Relaxed structures: SnSi4Ge5

One point defect at a time was put into SnSi4Ge5: Sn-on-Si antisite (site 4 of 4); Si-on-Ge antisite (site 3 of 5). The perfect cell has 30 atoms. Its lattice was held, and the atoms relaxed.

A neutral Sn-on-Si antisite (site 4 of 4) in SnSi4Ge5 (Cm), 30-atom cell, relaxed in r2SCAN (VASP):
30
Lattice="3.2508 -5.9959 5.7692 -3.2508 -5.9959 -5.7692 9.7919 0 0.0021" pbc="T T T"
Ge 7.123 -5.996 -3.503
Sn -0.076 -5.996 -3.421
Si 6.511 -7.997 -2.324
Si 6.511 -3.995 -2.324
Ge 4.127 -7.995 -2.154
Ge 4.127 -3.996 -2.154
Ge 0.84 -9.995 -1.183
Ge 0.84 -1.997 -1.183
Si 3.246 -9.977 -1.132
Si 3.305 -5.996 -1.076
Si 3.246 -2.015 -1.132
Ge 0.929 -5.996 -1.029
Ge 7.513 -7.963 -0.159
Ge 7.513 -4.028 -0.159
Si 0.095 -8.005 -0.017
Si 0.095 -3.987 -0.017
Sn 6.563 -9.976 1.129
Ge 3.961 -9.852 1.126
Ge 3.961 -2.14 1.126
Sn 6.563 -2.016 1.129
Ge 3.926 -5.996 1.227
Sn 6.538 -5.996 1.193
Si 3.167 -7.966 2.346
Ge 10.543 -8.014 2.297
Si 3.167 -4.025 2.346
Ge 10.543 -3.977 2.297
Si 9.776 -5.996 3.398
Ge 7.398 -5.996 3.653
Ge 10.705 -5.996 5.57
Si 3.28 -5.996 5.699

A neutral Sn-on-Si antisite (site 4 of 4) in SnSi4Ge5 (Cm), 30-atom cell, relaxed in PBEsol (GPAW):
30
Lattice="3.2553 -6.0074 5.7742 -3.2553 -6.0074 -5.7742 9.8003 0 0.0051" pbc="T T T"
Ge 7.129 -6.007 -3.503
Sn -0.08 -6.007 -3.421
Si 6.516 -8.012 -2.321
Si 6.516 -4.003 -2.321
Ge 4.127 -8.013 -2.16
Ge 4.127 -4.002 -2.16
Ge 0.838 -10.016 -1.185
Ge 0.838 -1.999 -1.185
Si 3.246 -9.998 -1.133
Si 3.311 -6.007 -1.083
Si 3.246 -2.017 -1.133
Ge 0.93 -6.007 -1.034
Ge 7.517 -7.975 -0.149
Ge 7.517 -4.039 -0.149
Si 0.099 -8.022 -0.018
Si 0.099 -3.993 -0.018
Sn 6.57 -9.995 1.13
Ge 3.968 -9.876 1.132
Ge 3.968 -2.139 1.132
Sn 6.57 -2.02 1.13
Ge 3.933 -6.007 1.226
Sn 6.542 -6.007 1.201
Si 3.171 -7.981 2.349
Ge 10.553 -8.032 2.303
Si 3.171 -4.033 2.349
Ge 10.553 -3.983 2.303
Si 9.786 -6.007 3.398
Ge 7.404 -6.007 3.657
Ge 10.712 -6.007 5.58
Si 3.286 -6.007 5.703

A neutral Si-on-Ge antisite (site 3 of 5) in SnSi4Ge5 (Cm), 30-atom cell, relaxed in r2SCAN (VASP):
30
Lattice="3.2508 -5.9959 5.7692 -3.2508 -5.9959 -5.7692 9.7919 0 0.0021" pbc="T T T"
Ge 7.296 -6.002 -3.491
Si -0.083 -5.992 -3.423
Si 6.554 -8.024 -2.364
Si 6.549 -3.997 -2.34
Ge 4.156 -7.999 -2.142
Ge 4.154 -3.997 -2.127
Ge 0.838 -9.993 -1.192
Ge 0.851 -5.993 -1.181
Ge 0.851 -2.001 -1.181
Si 3.254 -9.993 -1.112
Si 3.265 -6.001 -1.104
Si 3.265 -1.993 -1.104
Ge 7.484 -7.997 -0.162
Ge 7.499 -3.997 -0.149
Si 0.076 -7.994 -0.048
Si 0.095 -3.997 -0.015
Ge 3.901 -9.993 1.198
Sn 6.53 -9.993 1.168
Ge 3.893 -5.995 1.207
Sn 6.521 -5.996 1.159
Ge 3.893 -1.999 1.207
Sn 6.521 -1.999 1.159
Si 3.168 -7.999 2.346
Ge 10.547 -7.989 2.279
Si 3.134 -3.997 2.342
Si 10.552 -3.997 2.279
Si 9.804 -5.966 3.405
Ge 7.407 -5.992 3.627
Ge 10.735 -5.993 5.607
Si 3.327 -5.996 5.721

A neutral Si-on-Ge antisite (site 3 of 5) in SnSi4Ge5 (Cm), 30-atom cell, relaxed in PBEsol (GPAW):
30
Lattice="3.2553 -6.0074 5.7742 -3.2553 -6.0074 -5.7742 9.8003 0 0.0051" pbc="T T T"
Ge 7.301 -6.014 -3.489
Si -0.083 -6.002 -3.424
Si 6.56 -8.043 -2.366
Si 6.555 -4.005 -2.339
Ge 4.158 -8.015 -2.149
Ge 4.156 -4.005 -2.129
Ge 0.836 -10.012 -1.193
Ge 0.852 -6.005 -1.181
Ge 0.852 -2.005 -1.181
Si 3.255 -10.012 -1.117
Si 3.268 -6.014 -1.106
Si 3.268 -1.996 -1.106
Ge 7.487 -8.013 -0.155
Ge 7.505 -4.005 -0.14
Si 0.078 -8.009 -0.047
Si 0.101 -4.005 -0.011
Ge 3.909 -10.012 1.198
Sn 6.535 -10.012 1.173
Ge 3.899 -6.007 1.21
Sn 6.524 -6.007 1.16
Ge 3.899 -2.003 1.21
Sn 6.524 -2.003 1.16
Si 3.172 -8.015 2.35
Ge 10.556 -8.003 2.285
Si 3.134 -4.005 2.345
Si 10.561 -4.005 2.284
Si 9.815 -5.974 3.408
Ge 7.413 -6.003 3.625
Ge 10.742 -6.004 5.619
Si 3.334 -6.008 5.727
